Relaxed structures: IrCo2Pt

Films of IrCo2Pt with (100) faces were cut to different thicknesses. Each has the bulk's composition, and bare surfaces. The in-plane lattice was held at the bulk's, and all atoms relaxed.

The (100) surface of IrCo2Pt (I-4m2), 3.7 Å film, spin-polarized, relaxed in PBEsol (Quantum ESPRESSO):
8
Lattice="3.674 0 0 0 7.4482 0 0 0 14.833" pbc="T T F"
Pt 0 1.771 6.365
Co 1.837 3.802 6.532
Ir 1.837 7.363 6.687
Co 0 5.684 6.766
Co 1.837 1.96 8.067
Ir 0 3.639 8.146
Co 0 0.078 8.301
Pt 1.837 5.495 8.468

The (100) surface of IrCo2Pt (I-4m2), 5.5 Å film, spin-polarized, relaxed in PBEsol (Quantum ESPRESSO):
12
Lattice="3.674 0 0 0 7.4482 0 0 0 16.6661" pbc="T T F"
Pt 0 1.845 6.512
Ir 1.837 7.437 6.533
Co 1.837 3.698 6.582
Co 0 5.672 6.572
Co 1.837 1.867 8.333
Ir 0 3.724 8.333
Pt 1.837 5.563 8.333
Co 0 7.403 8.333
Co 1.837 3.698 10.084
Co 0 5.672 10.095
Ir 1.837 7.437 10.133
Pt 0 1.845 10.154

The (100) surface of IrCo2Pt (I-4m2), 7.3 Å film, spin-polarized, relaxed in PBEsol (Quantum ESPRESSO):
16
Lattice="3.674 0 0 0 7.4482 0 0 0 18.4991" pbc="T T F"
Pt 0 1.835 6.478
Ir 1.837 7.421 6.546
Co 1.837 3.72 6.582
Co 0 5.667 6.6
Co 1.837 1.864 8.264
Ir 0 3.723 8.254
Co 0 7.432 8.299
Pt 1.837 5.58 8.365
Pt 0 1.856 10.135
Co 1.837 3.708 10.2
Co 0 5.588 10.235
Ir 1.837 7.447 10.245
Co 1.837 1.942 11.9
Co 0 7.444 11.917
Ir 0 3.697 11.953
Pt 1.837 5.559 12.021
